Y2AlInBr8 (P-1)

Y2AlInBr8 was derived from YGaI4 (C2/m) by replacing Ga by Al, then replacing 50% of the Al by In in an ordered pattern, then replacing I by Br.

Method
The geometry is from r2SCAN+rVV10 (our DFT code, 500 eV cutoff) under symmetry constraints. Single-point runs followed with G0W0@r2SCAN (VASP).

Computing times, on virtual CPUs of a shared AMD EPYC server
Method | k-points | One run
r2SCAN+rVV10 (our DFT code) | 4×4×3 | 40 s on 2 CPUs
SCAN (VASP) | 4×4×3 | not given
v2-sregTM (VASP) | 4×4×3 | not given
HSE06 (VASP) | 2×2×2 | not given
DSH (VASP) | 2×2×2 | not given
G0W0@r2SCAN (VASP) | 2×2×2 | not given
evGW@r2SCAN (VASP) | 2×2×1 | not given
One run is the wall time to compute the 12-atom cell from scratch, at fixed geometry with those k-points, plus any analysis of its bands, orbitals and charges, which differs between methods. One run of DSH (VASP) leaves out the run for its permittivity.

A machine-learned potential finds that this structure, once disturbed, distorts and gains at least 17 meV per atom. The G0W0@r2SCAN gap is rough, as its basis and k-mesh aren't fully converged. The formation energy's elemental references include the Br2 molecule.

Structure
The crystal is triclinic (P-1). Its primitive cell in POSCAR format:
Y2AlInBr8
1.0
7.1121 2.0894 -0.7469
3.3963 -2.0854 6.5224
-0.0009 -8.3539 -0.0029
In Al Y Br
1 1 2 8
Direct
0.5 0.5 0.5
0.5 0.5 0
0 0 0
0 0 0.5
0.4101 0.8366 0.6527
0.4097 0.8334 0.1346
0.5903 0.1666 0.8654
0.5899 0.1634 0.3473
0.9902 0.7402 0.8123
0.9948 0.7383 0.314
0.0052 0.2617 0.686
0.0098 0.2598 0.1877

Stability
At 0 K, r2SCAN+rVV10 finds it unstable, with imaginary vibration at the zone centre (down to 63i cm⁻¹), though rVV10 in our DFT code finds no imaginary vibration at the zone centre.

Properties
Property | Method and value
Band gap (eV) | r2SCAN+rVV10 gives 1.82, G0W0@r2SCAN gives 3.42
Formation energy (eV/atom) | r2SCAN+rVV10 gives −1.729
Volume per atom (Å³) | r2SCAN+rVV10 gives 34.06

In r2SCAN+rVV10 the gap is direct; the valence edge is mainly Br p and Al s; the conduction edge is mainly Y d. evGW@r2SCAN tends to overestimate gaps. The self-consistent evGW@r2SCAN in the program VASP gives a band gap of 3.97 eV. Local-orbital LDA in the program CP2K disagrees on the volume per atom, giving 31.29 Å³.